Hexagonal Nb4Cr3 from first principles

Nb4Cr3 was built from Ta4Cr3 (P6/mmm) by replacing Ta by Nb.

We optimised the atoms and lattice with plane-wave r2SCAN in our DFT code, keeping the symmetry. For comparison we relaxed it with the hybrid HSE06 (our DFT code), PBEsol (our DFT code) and the machine-learned potential PET-OMat-S.

Computing times, on virtual CPUs of a shared AMD EPYC server
Method | k-points | One run
r2SCAN (our DFT code) | 8×8×7 | 29 s on 1 CPU
r2SCAN (VASP) | 8×8×7 | not given
PBEsol (our DFT code) | 8×8×7 | 14 s on 1 CPU
MS-B86bl (VASP) | 8×8×7 | not given
SCAN (VASP) | 8×8×7 | not given
HSE06 (our DFT code) | 7×7×6 | 52 s on 4 CPUs
HISS (our DFT code) | 7×7×6 | 45 s on 4 CPUs
PET-OMat-S | n/a | under 1 s on 1 CPU
One run is the wall time to compute the 7-atom cell from scratch, at fixed geometry with those k-points, plus any analysis of its bands, orbitals and charges, which differs between methods.

The properties listed below are for a state with no moment on Cr. HSE06 tends to make a metal's bands too wide and its moments too large, so a GGA is often nearer to measurement. The density of states is a broadened average over interpolated bands, and can be 20% or more from the value at the Fermi level itself.

The crystal is hexagonal, P6/mmm (No. 191), with a = 4.890 Å, c = 5.211 Å. Its sites are Cr 3g (0, 1/2, 1/2); Nb 2c (1/3, 2/3, 0), 2e (0, 0, 0.247).

Property | r2SCAN | HSE06 | PBEsol | PET-OMat-S
Formation energy (eV/atom) | 0.160 | 0.508 | 0.044 | 0.034
Volume per atom (Å³) | 15.42 | 15.18 | 15.06 | 15.63
Bulk modulus (GPa) | n/a | n/a | n/a | 207
Density of states within 0.4 eV of E_F (states/eV per atom) | 0.93 | 0.62 | 1.02 | n/a

It has no band gap in r2SCAN, and the states at the Fermi level are mainly Cr d and Nb d. It has none in HSE06 or HISS either.

At 0 K, PET-OMat-S finds no imaginary vibration in a supercell of 56 atoms. In r2SCAN it is unstable against its elements.